Relaxed structures: InGa5Sb6

One point defect at a time was put into InGa5Sb6: Ga vacancy (site 5 of 5); Sb vacancy (site 1 of 6). The perfect cell has 36 atoms. Its lattice was held, and the atoms relaxed.

InGa5Sb6 (P3m1), relaxed in vdW-DF2 (VASP):
{"group": "P3m1", "cell": {"a": 4.599, "c": 22.432}, "sites": [["Ga", "1a", 0, 0, 0.5027], ["Ga", "1a", 0, 0, 0.9932], ["Ga", "1b", "1/3", "2/3", 0.6664], ["Ga", "1c", "2/3", "1/3", 0.3392], ["Ga", "1c", "2/3", "1/3", 0.8296], ["In", "1b", "1/3", "2/3", 0.1684], ["Sb", "1a", 0, 0, 0.1171], ["Sb", "1a", 0, 0, 0.6267], ["Sb", "1b", "1/3", "2/3", 0.2997], ["Sb", "1b", "1/3", "2/3", 0.7905], ["Sb", "1c", "2/3", "1/3", 0.4629], ["Sb", "1c", "2/3", "1/3", 0.9536]]}

A neutral Ga vacancy (site 5 of 5) in InGa5Sb6 (P3m1), 36-atom cell, spin-polarized, relaxed in r2SCAN (our DFT code):
{"group": "P31m", "cell": {"a": 7.598, "c": 21.502}, "sites": [["Ga", "1a", 0, 0, 0.1702], ["Ga", "2b", "1/3", "2/3", 0.1702], ["Ga", "2b", "1/3", "2/3", 0.6655], ["Ga", "3c", 0, 0.3339, 0.3364], ["Ga", "3c", 0, 0.6661, 0.0038], ["Ga", "3c", 0, 0.6727, 0.5023], ["In", "3c", 0, 0.3336, 0.824], ["Sb", "1a", 0, 0, 0.0453], ["Sb", "1a", 0, 0, 0.5492], ["Sb", "2b", "1/3", "2/3", 0.0455], ["Sb", "2b", "1/3", "2/3", 0.5397], ["Sb", "3c", 0, 0.3034, 0.6928], ["Sb", "3c", 0, 0.3337, 0.2113], ["Sb", "3c", 0, 0.6675, 0.8802], ["Sb", "3c", 0, 0.6687, 0.3768]]}

A neutral Ga vacancy (site 5 of 5) in InGa5Sb6 (P3m1), 36-atom cell, spin-polarized, relaxed in PBEsol (our DFT code):
{"group": "P31m", "cell": {"a": 7.571, "c": 21.437}, "sites": [["Ga", "1a", 0, 0, 0.1701], ["Ga", "2b", "1/3", "2/3", 0.1702], ["Ga", "2b", "1/3", "2/3", 0.6665], ["Ga", "3c", 0, 0.3342, 0.3369], ["Ga", "3c", 0, 0.6658, 0.0031], ["Ga", "3c", 0, 0.6749, 0.5035], ["In", "3c", 0, 0.3328, 0.8224], ["Sb", "1a", 0, 0, 0.0447], ["Sb", "1a", 0, 0, 0.5541], ["Sb", "2b", "1/3", "2/3", 0.0452], ["Sb", "2b", "1/3", "2/3", 0.5403], ["Sb", "3c", 0, 0.2939, 0.691], ["Sb", "3c", 0, 0.3338, 0.2115], ["Sb", "3c", 0, 0.6669, 0.8791], ["Sb", "3c", 0, 0.6689, 0.3778]]}

A neutral Ga vacancy (site 5 of 5) in InGa5Sb6 (P3m1), 36-atom cell, spin-polarized, relaxed in vdW-DF2 (VASP):
{"group": "P31m", "cell": {"a": 7.965, "c": 22.432}, "sites": [["Ga", "1a", 0, 0, 0.1699], ["Ga", "2b", "1/3", "2/3", 0.1699], ["Ga", "2b", "1/3", "2/3", 0.6662], ["Ga", "3c", 0, 0.3337, 0.3362], ["Ga", "3c", 0, 0.666, 0.0035], ["Ga", "3c", 0, 0.6737, 0.5026], ["In", "3c", 0, 0.334, 0.8245], ["Sb", "1a", 0, 0, 0.0449], ["Sb", "1a", 0, 0, 0.5508], ["Sb", "2b", "1/3", "2/3", 0.0451], ["Sb", "2b", "1/3", "2/3", 0.5398], ["Sb", "3c", 0, 0.3011, 0.6932], ["Sb", "3c", 0, 0.3338, 0.2109], ["Sb", "3c", 0, 0.6679, 0.8795], ["Sb", "3c", 0, 0.6686, 0.3768]]}

A neutral Ga vacancy (site 5 of 5) in InGa5Sb6 (P3m1), 36-atom cell, spin-polarized, relaxed in r2SCAN+D4 (our DFT code):
{"group": "P31m", "cell": {"a": 7.564, "c": 21.413}, "sites": [["Ga", "1a", 0, 0, 0.1703], ["Ga", "2b", "1/3", "2/3", 0.1703], ["Ga", "2b", "1/3", "2/3", 0.6652], ["Ga", "3c", 0, 0.3341, 0.3365], ["Ga", "3c", 0, 0.666, 0.0039], ["Ga", "3c", 0, 0.6736, 0.5025], ["In", "3c", 0, 0.3331, 0.8235], ["Sb", "1a", 0, 0, 0.0454], ["Sb", "1a", 0, 0, 0.5506], ["Sb", "2b", "1/3", "2/3", 0.0456], ["Sb", "2b", "1/3", "2/3", 0.5395], ["Sb", "3c", 0, 0.3016, 0.6923], ["Sb", "3c", 0, 0.3338, 0.2114], ["Sb", "3c", 0, 0.6671, 0.8802], ["Sb", "3c", 0, 0.6688, 0.377]]}

A neutral Sb vacancy (site 1 of 6) in InGa5Sb6 (P3m1), 36-atom cell, relaxed in r2SCAN (our DFT code):
{"group": "P31m", "cell": {"a": 7.598, "c": 21.502}, "sites": [["Ga", "1a", 0, 0, 0.1464], ["Ga", "1a", 0, 0, 0.6613], ["Ga", "2b", "1/3", "2/3", 0.1681], ["Ga", "2b", "1/3", "2/3", 0.6611], ["Ga", "3c", 0, 0.3269, 0.3282], ["Ga", "3c", 0, 0.6657, 0.4946], ["Ga", "3c", 0, 0.706, 0.0188], ["In", "3c", 0, 0.3324, 0.8362], ["Sb", "1a", 0, 0, 0.536], ["Sb", "2b", "1/3", "2/3", 0.0458], ["Sb", "2b", "1/3", "2/3", 0.5364], ["Sb", "3c", 0, 0.3253, 0.2033], ["Sb", "3c", 0, 0.3344, 0.7031], ["Sb", "3c", 0, 0.6632, 0.3698], ["Sb", "3c", 0, 0.6702, 0.8918]]}

A neutral Sb vacancy (site 1 of 6) in InGa5Sb6 (P3m1), 36-atom cell, relaxed in PBEsol (our DFT code):
{"group": "P31m", "cell": {"a": 7.571, "c": 21.437}, "sites": [["Ga", "1a", 0, 0, 0.1322], ["Ga", "1a", 0, 0, 0.6618], ["Ga", "2b", "1/3", "2/3", 0.1685], ["Ga", "2b", "1/3", "2/3", 0.6618], ["Ga", "3c", 0, 0.327, 0.3265], ["Ga", "3c", 0, 0.6656, 0.4942], ["Ga", "3c", 0, 0.7186, 0.022], ["In", "3c", 0, 0.3308, 0.8371], ["Sb", "1a", 0, 0, 0.5361], ["Sb", "2b", "1/3", "2/3", 0.0456], ["Sb", "2b", "1/3", "2/3", 0.5368], ["Sb", "3c", 0, 0.3185, 0.2019], ["Sb", "3c", 0, 0.3343, 0.7041], ["Sb", "3c", 0, 0.6636, 0.3693], ["Sb", "3c", 0, 0.6694, 0.8944]]}

A neutral Sb vacancy (site 1 of 6) in InGa5Sb6 (P3m1), 36-atom cell, relaxed in vdW-DF2 (VASP):
{"group": "P31m", "cell": {"a": 7.965, "c": 22.432}, "sites": [["Ga", "1a", 0, 0, 0.1366], ["Ga", "1a", 0, 0, 0.6613], ["Ga", "2b", "1/3", "2/3", 0.171], ["Ga", "2b", "1/3", "2/3", 0.6617], ["Ga", "3c", 0, 0.3291, 0.329], ["Ga", "3c", 0, 0.6658, 0.4954], ["Ga", "3c", 0, 0.7034, 0.0173], ["In", "3c", 0, 0.3282, 0.8348], ["Sb", "1a", 0, 0, 0.5365], ["Sb", "2b", "1/3", "2/3", 0.0477], ["Sb", "2b", "1/3", "2/3", 0.5371], ["Sb", "3c", 0, 0.3234, 0.2053], ["Sb", "3c", 0, 0.3339, 0.7024], ["Sb", "3c", 0, 0.665, 0.3712], ["Sb", "3c", 0, 0.6668, 0.8894]]}

A neutral Sb vacancy (site 1 of 6) in InGa5Sb6 (P3m1), 36-atom cell, relaxed in r2SCAN+D4 (our DFT code):
{"group": "P31m", "cell": {"a": 7.564, "c": 21.413}, "sites": [["Ga", "1a", 0, 0, 0.1411], ["Ga", "1a", 0, 0, 0.6613], ["Ga", "2b", "1/3", "2/3", 0.1687], ["Ga", "2b", "1/3", "2/3", 0.6611], ["Ga", "3c", 0, 0.3261, 0.3275], ["Ga", "3c", 0, 0.6655, 0.4943], ["Ga", "3c", 0, 0.709, 0.0201], ["In", "3c", 0, 0.3323, 0.8367], ["Sb", "1a", 0, 0, 0.5358], ["Sb", "2b", "1/3", "2/3", 0.0463], ["Sb", "2b", "1/3", "2/3", 0.5364], ["Sb", "3c", 0, 0.3224, 0.2025], ["Sb", "3c", 0, 0.3344, 0.7034], ["Sb", "3c", 0, 0.6627, 0.3693], ["Sb", "3c", 0, 0.6705, 0.8929]]}
